Cubic Li2YAg from first principles

Li2YAg was modelled from Mg2YAg (F-43m) by replacing Mg by Li.

Method
The geometry is from r2SCAN (our DFT code, 500 eV cutoff) under symmetry constraints. Single-point runs followed with RPA@r2SCAN (VASP). Values from PBEsol (our DFT code) and the machine-learned potential PET-OMAD-S follow a separate relaxation.

Computing times, on virtual CPUs of a shared AMD EPYC server
Method | k-points | One run
r2SCAN (our DFT code) | 9×9×9 | 20 s on 1 CPU
r2SCAN (VASP) | 9×9×9 | not given
PBEsol (our DFT code) | 9×9×9 | 14 s on 1 CPU
r2SCAN-L (VASP) | 9×9×9 | not given
MS2 (VASP) | 9×9×9 | not given
HSE06 (our DFT code) | 9×9×9 | 76 s on 6 CPUs
RPA@r2SCAN (VASP) | n/a | not given
PET-OMAD-S | n/a | under 1 s on 1 CPU
One run is the wall time to compute the 4-atom cell from scratch, at fixed geometry with those k-points, plus any analysis of its bands, orbitals and charges, which differs between methods. The RPA's time for a cell covers about twenty starts of its program, on the primitive cell and several k-meshes, which count as one run.

A machine-learned potential finds that this structure, once disturbed, distorts and gains at least 30 meV per atom. The RPA's numerical error is about 5 meV per atom in a crystal with a clear gap and 15 in one without, or at times three times that, so it doesn't resolve smaller differences. The density of states is a broadened average over interpolated bands, and can be 20% or more from the value at the Fermi level itself.

Structure
The crystal is cubic (F-43m). Its primitive cell in POSCAR format:
Li2YAg
1.0
0 3.481 3.481
3.481 0 3.481
3.481 3.481 0
Li Y Ag
2 1 1
Direct
0.5 0.5 0.5
0.75 0.75 0.75
0 0 0
0.25 0.25 0.25

Properties
Property | r2SCAN | PBEsol | RPA@r2SCAN | PET-OMAD-S
Formation energy (eV/atom) | −0.041 | −0.046 | −0.002 | −0.059
Volume per atom (Å³) | 21.09 | 20.33 | n/a | 20.23
Bulk modulus (GPa) | n/a | n/a | n/a | 40
Density of states within 0.4 eV of E_F (states/eV per atom) | 0.89 | 0.94 | n/a | n/a

It has no band gap in r2SCAN. It has none in HSE06 either.

Stability
At 0 K, PET-OMAD-S finds it unstable, with imaginary vibration in a supercell of 32 atoms (down to 32i cm⁻¹).